YRu2AlSi (I4mm)

YRu2AlSi was derived from YRu2GeSi (I4mm) by replacing Ge by Al.

Our DFT code relaxed the cell in r2SCAN, with our DFT code's soft PAW datasets, plane waves to 500 eV, Gaussian smearing of 0.1 eV. A copy was also relaxed with PBEsol (our DFT code).

Computing times, on virtual CPUs of a shared AMD EPYC server
Method | k-points | One run
r2SCAN (our DFT code) | 9×9×9 | 54 s on 1 CPU
PBEsol (our DFT code) | 9×9×9 | 35 s on 1 CPU
MN15-L (VASP) | 9×9×9 | not given
MS2 (GPAW) | 9×9×9 | not given
HSE06 (our DFT code) | 7×7×7 | 87 s on 2 CPUs
PBEsol+DMFT (w2dynamics) | 12×12×12 | not given
One run is the wall time to compute the 5-atom cell from scratch, at fixed geometry with those k-points, plus any analysis of its bands, orbitals and charges, which differs between methods. DMFT's k-points and times are for primitive cells, which can have fewer atoms, and one run covers its bands and all the iterations of its loop.

The plasma energy is the unscreened one, from the bands' slopes on the Fermi surface, which was sampled on a fine grid of its own, and not on the k-mesh. It is not the plasmon's energy, which is shifted by transitions between bands. Among metals that have been measured, Drude fits to optical data mostly come within 10% of such values for simple and noble metals. They are up to about 40% lower for transition metals and their compounds, and lower still for strongly correlated ones. The mean over directions is a root mean square, and can be far from the value in any one direction: here the values in the basal plane and along c differ by a factor of up to 1.9. The product ρλ of resistivity and mean free path follows from the Fermi surface alone, which was sampled on a fine grid of its own, and not on the k-mesh. It assumes one mean free path λ for all electrons, and gives neither ρ nor λ by itself. The smaller it is, the less resistivity a thin film's or wire's surfaces add. As a guide to real films it is rough: among metals that have been measured, fits to resistivity against thickness match it for some, and are larger for most, at times tenfold. The mean over directions is a harmonic one, and can be far from the value in any one direction: here the values in the basal plane and along c differ by a factor of up to 3.0.

The crystal is tetragonal (I4mm). Its primitive cell in POSCAR format:
YRu2AlSi
1.0
0 -4.3061 0
-4.3061 0 0
2.153 -2.153 -4.6644
Si Al Y Ru
1 1 1 2
Direct
0.6453 0.3547 0.7095
0.367 0.633 0.2661
0.9983 0.0017 0.0035
0.744 0.756 0.512
0.244 0.256 0.512

At 0 K, r2SCAN finds no imaginary vibration in a supercell of 320 atoms.

Property | r2SCAN | PBEsol
Formation energy (eV/atom) | −0.755 | −0.672
Volume per atom (Å³) | 17.30 | 17.01
Drude plasma energy (mean over directions), in eV | 2.17 | 2.18
Resistivity times mean free path, ρλ (mean over directions), in 10⁻¹⁶ Ω m² | 44.2 | 40.7

It has no band gap in r2SCAN. It has none in HSE06 either. Dynamical mean-field theory (PBEsol+DMFT in w2dynamics; U = 4.7 eV and J = 0.62 eV on Ru d) describes the paramagnet at 600 K. Such results depend on U and J. The paramagnet is a Fermi liquid. It has a mass enhancement of 1.1 and no large unscreened d moment.